Relaxed structures: HgZn5Se6

The amount of Cl in HgZn5Se6 was varied, by putting it in place of one Se atom (site 3 of 6) in cells of 24 and 12 atoms. In each cell the atoms and the lattice relaxed.

Cl substituting for Se (site 3 of 6) in HgZn5Se6 (Pm), 8.33% Cl, relaxed in r2SCAN (VASP):
24
Lattice="0 8.1546 0 -7.1196 4.0773 -0.0048 0.0068 4.0773 10.0575" pbc="T T T"
Zn -7.105 4.087 0.012
Zn -7.105 8.145 0.012
Se -3.725 10.193 2.323
Se -3.629 6.116 2.356
Se -6.979 8.163 2.477
Se -6.979 12.224 2.477
Zn -5.883 6.116 3.111
Zn -5.914 10.193 3.338
Hg -2.352 4.019 3.384
Hg -2.352 8.213 3.384
Cl -5.901 6.116 5.836
Se -5.964 10.193 5.828
Se -2.348 4.095 6.062
Se -2.348 8.137 6.062
Zn -4.71 8.266 6.721
Zn -4.71 12.12 6.721
Zn -1.148 6.116 6.848
Zn -1.326 10.193 6.891
Se -4.785 8.152 9.151
Se -4.785 12.235 9.151
Se -1.178 6.116 9.304
Se -1.17 10.193 9.318
Zn -3.593 6.116 9.943
Zn -3.598 10.193 9.97

Cl substituting for Se (site 3 of 6) in HgZn5Se6 (Pm), 8.33% Cl, relaxed in PBEsol (VASP):
24
Lattice="0 8.1174 0 -7.0778 4.0587 -0.0021 0.003 4.0587 9.9778" pbc="T T T"
Zn -7.057 4.066 0.015
Zn -7.057 8.11 0.015
Se -3.63 6.088 2.347
Se -3.693 10.147 2.316
Se -6.947 8.124 2.468
Se -6.947 12.17 2.468
Zn -5.869 6.088 3.164
Hg -2.345 4.019 3.345
Hg -2.345 8.158 3.345
Zn -5.885 10.147 3.315
Cl -5.884 6.088 5.776
Se -5.932 10.147 5.785
Se -2.336 4.08 5.998
Se -2.336 8.096 5.998
Zn -4.687 8.222 6.665
Zn -4.687 12.071 6.665
Zn -1.139 6.088 6.787
Zn -1.305 10.147 6.816
Se -4.753 8.112 9.088
Se -4.753 12.182 9.088
Se -1.165 6.088 9.228
Se -1.163 10.147 9.241
Zn -3.559 6.088 9.861
Zn -3.573 10.147 9.886

Cl substituting for Se (site 3 of 6) in HgZn5Se6 (Pm), 8.33% Cl, relaxed in optB88-vdW (CP2K):
24
Lattice="0 8.2853 0 -7.2295 4.1426 -0.0064 0.009 4.1426 10.2002" pbc="T T T"
Zn -7.213 4.144 0.002
Zn -7.213 8.284 0.002
Se -3.672 6.214 2.394
Se -3.786 10.357 2.352
Se -7.104 8.293 2.512
Se -7.104 12.42 2.512
Zn -5.972 6.214 3.13
Zn -6.016 10.357 3.374
Hg -2.402 4.074 3.46
Hg -2.402 8.354 3.46
Cl -6.017 6.214 5.933
Se -6.053 10.357 5.904
Se -2.381 4.166 6.166
Se -2.381 8.262 6.166
Zn -4.796 8.387 6.807
Zn -4.796 12.327 6.807
Zn -1.14 6.214 6.953
Zn -1.296 10.357 6.962
Se -4.854 8.281 9.283
Se -4.854 12.433 9.283
Se -1.183 6.214 9.441
Se -1.185 10.357 9.44
Zn -3.631 6.214 10.066
Zn -3.647 10.357 10.105

Cl substituting for Se (site 3 of 6) in HgZn5Se6 (Pm), 16.7% Cl, relaxed in r2SCAN (VASP):
12
Lattice="0 3.9831 0 6.9427 0 -0.4882 0.7858 0 -11.1803" pbc="T T T"
Se 4.608 1.992 -9.076
Se 0.989 0 -8.783
Zn 2.307 1.992 -8.774
Hg 5.636 0 -7.389
Se 4.398 0 -4.686
Cl 0.955 1.992 -4.111
Zn 5.439 1.992 -3.737
Zn 2.296 0 -3.459
Se 5.776 1.992 -1.343
Se 2.286 0 -1.061
Zn 3.549 1.992 -0.289
Zn 0.011 0 -0.044

Cl substituting for Se (site 3 of 6) in HgZn5Se6 (Pm), 16.7% Cl, relaxed in PBEsol (VASP):
12
Lattice="0 3.9696 0 6.9013 0 -0.3058 0.4857 0 -11.2049" pbc="T T T"
Se 4.214 1.985 -8.997
Se 0.572 0 -8.81
Zn 1.9 1.985 -8.796
Hg 5.174 0 -7.337
Se 4.461 0 -4.575
Cl 1.016 1.985 -4.056
Zn 5.488 1.985 -3.594
Zn 2.343 0 -3.373
Se 5.744 1.985 -1.194
Se 2.277 0 -0.98
Zn 6.891 0 -0.35
Zn 3.512 1.985 -0.194
